Relaxed structures: GaAlPSb

One point defect at a time was put into GaAlPSb: Ga-on-Al antisite; P vacancy; Ga vacancy. The perfect cell has 28 atoms. Its lattice was held, and the atoms relaxed.

GaAlPSb (R3m), relaxed in PBE (VASP):
{"group": "R3m", "cell": {"a": 4.133, "c": 20.384}, "sites": [["Al", "3a", 0, 0, 0.4922], ["Ga", "3a", 0, 0, 0.0081], ["P", "3a", 0, 0, 0.1255], ["Sb", "3a", 0, 0, 0.6243]]}

A neutral Ga-on-Al antisite in GaAlPSb (R3m), 28-atom cell, relaxed in PBE (VASP):
{"group": "R3", "cell": {"a": 10.935, "c": 20.384}, "sites": [["Al", "9b", 0.0475, 0.8094, 0.7461], ["Al", "9b", 0.143, 0.4287, 0.0793], ["Ga", "3a", 0, 0, 0.0775], ["Ga", "3a", 0, 0, 0.5635], ["Ga", "9b", 0.0476, 0.8096, 0.23], ["Ga", "9b", 0.142, 0.4276, 0.5634], ["P", "3a", 0, 0, 0.4462], ["P", "9b", 0.0478, 0.8089, 0.1129], ["P", "9b", 0.1427, 0.4285, 0.446], ["Sb", "3a", 0, 0, 0.946], ["Sb", "9b", 0.0474, 0.8094, 0.614], ["Sb", "9b", 0.1431, 0.4288, 0.9473]]}

A neutral Ga-on-Al antisite in GaAlPSb (R3m), 28-atom cell, relaxed in LDA (CP2K):
{"group": "R3", "cell": {"a": 10.739, "c": 19.968}, "sites": [["Al", "9b", 0.048, 0.8095, 0.7457], ["Al", "9b", 0.1428, 0.4283, 0.0791], ["Ga", "3a", 0, 0, 0.0776], ["Ga", "3a", 0, 0, 0.5639], ["Ga", "9b", 0.0475, 0.8098, 0.2303], ["Ga", "9b", 0.1423, 0.428, 0.5638], ["P", "3a", 0, 0, 0.4462], ["P", "9b", 0.0475, 0.8099, 0.1129], ["P", "9b", 0.143, 0.4285, 0.4461], ["Sb", "3a", 0, 0, 0.9463], ["Sb", "9b", 0.0473, 0.8092, 0.6137], ["Sb", "9b", 0.143, 0.4287, 0.9471]]}

A neutral P vacancy in GaAlPSb (R3m), 28-atom cell, relaxed in PBE (VASP):
{"group": "R3", "cell": {"a": 10.935, "c": 20.384}, "sites": [["Al", "3a", 0, 0, 0.8001], ["Al", "9b", 0.042, 0.8097, 0.4621], ["Al", "9b", 0.1357, 0.4174, 0.8031], ["Ga", "3a", 0, 0, 0.1642], ["Ga", "9b", 0.0546, 0.8094, 0.9483], ["Ga", "9b", 0.1447, 0.4205, 0.2814], ["P", "9b", 0.0405, 0.8076, 0.8309], ["P", "9b", 0.1419, 0.4341, 0.1645], ["Sb", "3a", 0, 0, 0.6672], ["Sb", "9b", 0.0372, 0.841, 0.3272], ["Sb", "9b", 0.145, 0.4235, 0.6687]]}

A neutral P vacancy in GaAlPSb (R3m), 28-atom cell, relaxed in LDA (CP2K):
{"group": "R3", "cell": {"a": 10.739, "c": 19.968}, "sites": [["Al", "3a", 0, 0, 0.7996], ["Al", "9b", 0.0418, 0.8094, 0.4611], ["Al", "9b", 0.137, 0.4192, 0.8033], ["Ga", "3a", 0, 0, 0.1688], ["Ga", "9b", 0.0536, 0.8089, 0.9487], ["Ga", "9b", 0.1445, 0.4212, 0.2818], ["P", "9b", 0.0407, 0.8073, 0.8309], ["P", "9b", 0.1418, 0.4341, 0.1645], ["Sb", "3a", 0, 0, 0.6669], ["Sb", "9b", 0.0377, 0.8399, 0.3258], ["Sb", "9b", 0.1451, 0.4245, 0.6687]]}

A neutral Ga vacancy in GaAlPSb (R3m), 28-atom cell, relaxed in PBE (VASP):
{"group": "R3", "cell": {"a": 10.935, "c": 20.384}, "sites": [["Al", "3a", 0, 0, 0.5092], ["Al", "9b", 0.0479, 0.812, 0.1742], ["Al", "9b", 0.1514, 0.4394, 0.5086], ["Ga", "9b", 0.0595, 0.8103, 0.6573], ["Ga", "9b", 0.1447, 0.4159, 0.9921], ["P", "3a", 0, 0, 0.8808], ["P", "9b", 0.0489, 0.8082, 0.5399], ["P", "9b", 0.1422, 0.4251, 0.875], ["Sb", "3a", 0, 0, 0.3758], ["Sb", "9b", 0.0354, 0.8428, 0.0414], ["Sb", "9b", 0.1468, 0.4221, 0.3756]]}

A neutral Ga vacancy in GaAlPSb (R3m), 28-atom cell, relaxed in LDA (CP2K):
{"group": "R3", "cell": {"a": 10.739, "c": 19.968}, "sites": [["Al", "3a", 0, 0, 0.509], ["Al", "9b", 0.048, 0.8118, 0.1735], ["Al", "9b", 0.1511, 0.4392, 0.5086], ["Ga", "9b", 0.059, 0.8099, 0.6579], ["Ga", "9b", 0.1448, 0.4165, 0.9925], ["P", "3a", 0, 0, 0.8826], ["P", "9b", 0.049, 0.8083, 0.5401], ["P", "9b", 0.1423, 0.4255, 0.875], ["Sb", "3a", 0, 0, 0.3756], ["Sb", "9b", 0.036, 0.8419, 0.0405], ["Sb", "9b", 0.1467, 0.4225, 0.3755]]}
